Relaxed structures: Sn3Se2S4

In a sheet of Sn3Se2S4, one Sn atom in 12 (site 1 of 2) was replaced by Al, Ga or Zr. All runs used one cell of 36 atoms, in which the atoms and the in-plane lattice relaxed.

A sheet of Sn3Se2S4, relaxed in PBE:
36
Lattice="-6.5048 11.2679 0 -6.5071 -11.2666 0 0 0 16.2434" pbc="T T F"
Se -7.582 -1.877 6.495
Se -10.835 3.757 6.495
Se -4.329 3.756 6.495
Se -7.581 9.39 6.495
S -7.594 -5.639 6.659
S -4.341 -3.749 6.659
S -10.847 -0.005 6.659
S -4.341 -0.006 6.659
S -7.593 1.885 6.659
S -1.087 1.884 6.659
S -7.593 5.628 6.659
S -4.34 7.518 6.659
Sn -6.507 -11.23 8.122
Sn -6.507 -7.511 8.122
Sn -9.759 -5.596 8.122
Sn -3.254 -5.597 8.122
Sn -6.506 -3.791 8.122
Sn -9.759 -1.877 8.122
Sn -3.253 -1.878 8.122
Sn -6.506 0.037 8.122
Sn -9.759 1.842 8.122
Sn -3.253 1.842 8.122
Sn -6.506 3.756 8.122
Sn -6.505 7.476 8.122
S -5.419 -9.382 9.584
S -5.419 -5.639 9.584
S -8.672 -3.749 9.584
S -2.166 -3.749 9.584
S -8.671 -0.005 9.584
S -2.165 -0.006 9.584
S -5.418 1.885 9.584
S -5.418 5.628 9.584
Se -5.43 -1.877 9.749
Se -8.682 3.757 9.749
Se -2.177 3.756 9.749
Se -5.429 9.39 9.749

Al substituting for Sn (site 1 of 2) in a sheet of Sn3Se2S4, 1 in 12, relaxed in PBE:
36
Lattice="-6.4276 11.2273 0 -6.4299 -11.226 0 0 0 16.2434" pbc="T T F"
Se -7.475 -1.871 6.483
Se -10.634 3.654 6.544
Se -4.281 3.738 6.475
Se -7.477 9.373 6.485
S -7.515 5.627 6.621
S -7.484 -9.314 6.654
S -7.474 -5.652 6.678
S -10.706 -3.72 6.655
S -4.285 -3.739 6.657
S -4.313 0.003 6.665
S -10.656 0.067 6.677
S -7.638 1.858 6.691
Sn -9.644 -5.585 8.122
Sn -3.215 -5.602 8.122
Sn -6.43 -3.779 8.123
Sn -3.215 -1.863 8.122
Sn -9.643 -1.813 8.122
Sn -12.8 0.072 8.093
Al -9.643 1.753 8.122
Sn -3.214 1.845 8.122
Sn -6.494 3.716 8.063
Sn -6.427 7.447 8.12
Sn -6.364 -7.511 8.181
Sn -6.486 0.072 8.151
S -5.343 -5.6 9.622
S -8.582 -3.721 9.588
S -2.145 -3.74 9.586
S -2.116 0.002 9.578
S -8.631 0.067 9.566
S -11.648 1.859 9.552
S -5.374 1.912 9.589
S -5.383 5.575 9.565
Se -8.652 3.654 9.699
Se -5.379 -1.853 9.759
Se -2.147 3.738 9.769
Se -5.382 9.355 9.76

Ga substituting for Sn (site 1 of 2) in a sheet of Sn3Se2S4, 1 in 12, relaxed in PBE:
36
Lattice="-6.4478 11.2367 0 -6.4501 -11.2354 0 0 0 16.2434" pbc="T T F"
Se -7.516 -1.88 6.47
Se -10.691 3.698 6.539
Se -4.289 3.743 6.475
Se -7.488 9.384 6.504
S -4.29 -3.737 6.649
S -4.303 0.002 6.648
S -7.53 5.641 6.638
S -7.509 -9.342 6.677
S -7.502 -5.661 6.665
S -10.75 -3.731 6.663
S -10.729 0.04 6.684
S -7.629 1.876 6.662
Sn -9.674 -5.591 8.122
Sn -3.225 -5.593 8.122
Sn -6.45 -3.782 8.1
Sn -3.225 -1.862 8.122
Sn -9.674 -1.834 8.122
Sn -12.857 0.067 8.148
Sn -6.49 0.066 8.096
Ga -9.673 1.746 8.122
Sn -3.224 1.846 8.122
Sn -6.5 3.721 8.065
Sn -6.448 7.454 8.143
Sn -6.398 -7.515 8.178
S -5.368 -5.595 9.605
S -8.597 -3.731 9.58
S -2.16 -3.737 9.594
S -8.618 0.04 9.559
S -2.146 0.002 9.596
S -11.718 1.877 9.582
S -5.389 1.893 9.567
S -5.396 5.574 9.579
Se -5.409 -1.852 9.74
Se -8.655 3.698 9.705
Se -2.159 3.743 9.769
Se -5.381 9.356 9.773

Zr substituting for Sn (site 1 of 2) in a sheet of Sn3Se2S4, 1 in 12, relaxed in PBE:
36
Lattice="-6.5042 11.2818 0 -6.5065 -11.2805 0 0 0 16.2434" pbc="T T F"
Se -7.596 -1.86 6.498
Se -10.815 3.764 6.478
Se -4.351 3.762 6.514
Se -7.578 9.408 6.508
S -7.606 -5.628 6.643
S -7.581 -9.402 6.659
S -4.338 -3.751 6.66
S -10.86 -0.015 6.654
S -4.326 0 6.652
S -7.61 1.911 6.672
S -7.59 5.627 6.673
S -4.347 7.521 6.662
Sn -6.52 -11.229 8.148
Sn -6.481 -7.506 8.073
Sn -9.759 -5.609 8.122
Sn -3.253 -5.629 8.122
Sn -6.498 -3.798 8.114
Sn -9.758 -1.899 8.122
Sn -3.253 -1.886 8.122
Sn -6.492 0.052 8.096
Zr -9.758 1.745 8.122
Sn -3.252 1.855 8.122
Sn -6.512 7.483 8.129
Sn -6.53 3.775 8.171
S -5.421 -5.654 9.571
S -8.663 -3.76 9.581
S -2.168 -3.751 9.584
S -8.656 -0.015 9.589
S -2.18 0 9.592
S -11.905 1.911 9.572
S -5.43 1.879 9.584
S -5.405 5.653 9.601
Se -8.66 -7.519 9.73
Se -11.92 -1.86 9.745
Se -5.432 -1.873 9.736
Se -8.701 3.764 9.765
